Relaxed structures: YMnO3

Films of YMnO3 with (100) faces were cut to different thicknesses. Each has the bulk's composition, and bare surfaces. Indices refer to the conventional cell of the ordered crystal (Pnma). The in-plane lattice was held at the bulk's, and all atoms relaxed.

YMnO3 (Pnma), spin-polarized, relaxed in PBEsol (Quantum ESPRESSO):
{"group": "Pnma", "cell": {"a": 5.576, "b": 7.536, "c": 5.223}, "sites": [["Mn", "4b", 0, 0, 0.5], ["O", "4c", 0.0353, 0.75, 0.6079], ["O", "8d", 0.1944, 0.5553, 0.196], ["Y", "4c", 0.0724, 0.25, 0.9803]]}

The (100) surface of YMnO3 (Pnma), 5.6 Å film, spin-polarized, relaxed in PBEsol (Quantum ESPRESSO):
20
Lattice="7.5362 0 0 0 5.2237 0 0 0 17.9498" pbc="T T F"
O 3.925 0.929 6.728
O 7.38 0.929 6.728
Y 1.884 0.159 7.468
Mn 3.81 2.547 7.588
Mn 7.494 2.547 7.588
O 5.652 3.085 7.617
O 1.884 2.288 7.722
Y 5.652 0.129 7.908
O 0.345 4.14 8.567
O 3.423 4.14 8.567
O 4.113 1.528 9.383
O 7.191 1.528 9.383
Y 1.884 2.741 10.042
O 5.652 4.9 10.228
O 1.884 0.473 10.333
Mn 0.042 5.159 10.362
Mn 3.726 5.159 10.362
Y 5.652 2.771 10.482
O 0.156 3.541 11.222
O 3.612 3.541 11.222

The (100) surface of YMnO3 (Pnma), 8.4 Å film, spin-polarized, relaxed in PBEsol (Quantum ESPRESSO):
30
Lattice="7.5362 0 0 0 5.2237 0 0 0 20.7449" pbc="T T F"
O 3.939 0.875 6.725
O 7.365 0.875 6.725
Y 1.884 0.092 7.325
O 5.652 3.104 7.362
Mn 3.842 2.514 7.56
Mn 7.462 2.514 7.56
O 1.884 2.211 7.674
Y 5.652 0.033 7.92
O 0.382 4.114 8.574
O 3.386 4.114 8.574
O 4.175 1.549 9.372
O 7.129 1.549 9.372
Y 1.884 2.752 9.927
O 5.652 4.663 10.253
Mn 0 0 10.372
Mn 3.768 0 10.372
O 1.884 0.561 10.492
Y 5.652 2.472 10.818
O 0.407 3.675 11.372
O 3.361 3.675 11.372
O 4.151 1.11 12.17
O 7.154 1.11 12.17
Y 1.884 5.191 12.825
O 5.652 3.013 13.071
Mn 0.074 2.71 13.185
Mn 3.694 2.71 13.185
O 1.884 2.12 13.383
Y 5.652 5.131 13.419
O 0.171 4.349 14.02
O 3.597 4.349 14.02

The (100) surface of YMnO3 (Pnma), 11.2 Å film, spin-polarized, relaxed in PBEsol (Quantum ESPRESSO):
40
Lattice="7.5362 0 0 0 5.2237 0 0 0 23.54" pbc="T T F"
O 3.928 0.906 6.726
O 7.377 0.906 6.726
Y 1.884 0.128 7.341
O 5.652 3.137 7.342
Mn 3.844 2.546 7.568
Mn 7.461 2.546 7.568
O 1.884 2.25 7.679
Y 5.652 0.067 7.891
O 0.389 4.144 8.596
O 3.379 4.144 8.596
O 4.177 1.583 9.374
O 7.128 1.583 9.374
Y 1.884 2.762 9.93
O 5.652 4.658 10.159
Mn 3.788 5.221 10.35
Mn 7.516 5.221 10.35
O 1.884 0.56 10.463
Y 5.652 2.522 10.82
O 0.407 3.678 11.41
O 3.361 3.678 11.41
O 4.175 1.066 12.13
O 7.129 1.066 12.13
Y 1.884 5.133 12.72
O 5.652 3.172 13.077
Mn 0.02 2.609 13.19
Mn 3.748 2.609 13.19
O 1.884 2.046 13.382
Y 5.652 0.15 13.61
O 0.409 4.195 14.166
O 3.36 4.195 14.166
O 4.157 1.532 14.944
O 7.148 1.532 14.944
Y 1.884 2.679 15.649
O 5.652 4.861 15.861
Mn 0.075 5.158 15.972
Mn 3.693 5.158 15.972
O 1.884 0.525 16.198
Y 5.652 2.74 16.199
O 0.16 3.517 16.814
O 3.609 3.517 16.814
